Relaxed structures: TaSe2

In a sheet of TaSe2, every Se atom was replaced by S or Te. Each began in the structure of TaSe2, and the atoms and the in-plane lattice relaxed within its symmetry.

A sheet of TaSe2, relaxed in optB86b-vdW (VASP):
3
Lattice="-1.7347 3.0046 0 -1.7347 -3.0046 0 0 0 16.3549" pbc="T T F"
Se -1.735 -1.002 6.514
Ta 0 0 8.177
Se -1.735 1.002 9.841

A sheet of TaS2, relaxed in PBE (GPAW):
3
Lattice="-1.6897 2.9266 0 -1.6897 -2.9266 0 0 0 16.1284" pbc="T T F"
S -1.69 -0.976 6.53
Ta 0 0 8.064
S -1.69 0.976 9.599

A sheet of TaTe2, relaxed in PBE (GPAW):
3
Lattice="-1.8427 3.1917 0 -1.8427 -3.1917 0 0 0 16.5967" pbc="T T F"
Te -1.843 -1.064 6.47
Ta 0 0 8.298
Te -1.843 1.064 10.127

A sheet of TaTe2, relaxed in optB86b-vdW (VASP):
3
Lattice="-1.8276 3.1655 0 -1.8276 -3.1655 0 0 0 16.5967" pbc="T T F"
Te -1.828 -1.055 6.46
Ta 0 0 8.298
Te -1.828 1.055 10.137

A sheet of TaTe2, relaxed in r2SCAN (VASP):
3
Lattice="-1.8613 3.2238 0 -1.8613 -3.2238 0 0 0 16.5967" pbc="T T F"
Te -1.861 -1.075 6.505
Ta 0 0 8.298
Te -1.861 1.075 10.091

A sheet of TaS2, held on the lattice of TaSe2, relaxed in PBE (GPAW):
3
Lattice="-1.7498 3.0308 0 -1.7498 -3.0308 0 0 0 16.3549" pbc="T T F"
S -1.75 -1.01 6.697
Ta 0 0 8.177
S -1.75 1.01 9.658
